Relaxed structures: Cu12AlZnBi2

The amount of Pb in Cu12AlZnBi2 was varied, by putting it in place of one Bi atom in cells of 48 and 32 atoms. In each cell the atoms and the lattice relaxed.

Pb substituting for Bi in Cu12AlZnBi2 (P-6m2), 16.7% Pb, relaxed in PBEsol:
{"group": "R3", "cell": {"a": 9.459, "c": 25.302}, "sites": [["Al", "9b", 0.0005, 0.6671, 0.75], ["Bi", "3a", 0, 0, 0], ["Bi", "3a", 0, 0, 0.1657], ["Bi", "3a", 0, 0, 0.502], ["Bi", "3a", 0, 0, 0.6654], ["Bi", "3a", 0, 0, 0.8339], ["Cu", "9b", 0, 0.5009, 0.8332], ["Cu", "9b", 0.0012, 0.1801, 0.4166], ["Cu", "9b", 0.0016, 0.1884, 0.0831], ["Cu", "9b", 0.0024, 0.5033, 0], ["Cu", "9b", 0.003, 0.1856, 0.9168], ["Cu", "9b", 0.1459, 0.4774, 0.2502], ["Cu", "9b", 0.1511, 0.4818, 0.4165], ["Cu", "9b", 0.1545, 0.4865, 0.9168], ["Cu", "9b", 0.1656, 0.8322, 0.5], ["Cu", "9b", 0.1657, 0.8299, 0.0001], ["Cu", "9b", 0.1661, 0.8327, 0.8332], ["Cu", "9b", 0.1661, 0.3333, 0.6668], ["Pb", "3a", 0, 0, 0.333], ["Zn", "9b", 0.0001, 0.6662, 0.25]]}

Pb substituting for Bi in Cu12AlZnBi2 (P-6m2), 25% Pb, relaxed in PBEsol:
{"group": "P3m1", "cell": {"a": 5.473, "c": 16.788}, "sites": [["Al", "1c", "2/3", "1/3", 0.3747], ["Al", "1c", "2/3", "1/3", 0.8754], ["Bi", "1a", 0, 0, 0.2493], ["Bi", "1a", 0, 0, 0.5006], ["Bi", "1a", 0, 0, 0.7493], ["Cu", "3d", 0.1836, 0.3671, 0.8758], ["Cu", "3d", 0.1839, 0.3677, 0.1242], ["Cu", "3d", 0.1844, 0.3688, 0.3749], ["Cu", "3d", 0.1846, 0.3691, 0.6251], ["Cu", "3d", 0.5006, 0.0011, 0.2496], ["Cu", "3d", 0.5006, 0.0012, 0.7506], ["Cu", "3d", 0.5011, 0.0022, 0.9999], ["Cu", "3d", 0.5012, 0.0024, 0.4999], ["Pb", "1a", 0, 0, 0.0008], ["Zn", "1c", "2/3", "1/3", 0.1247], ["Zn", "1c", "2/3", "1/3", 0.6253]]}
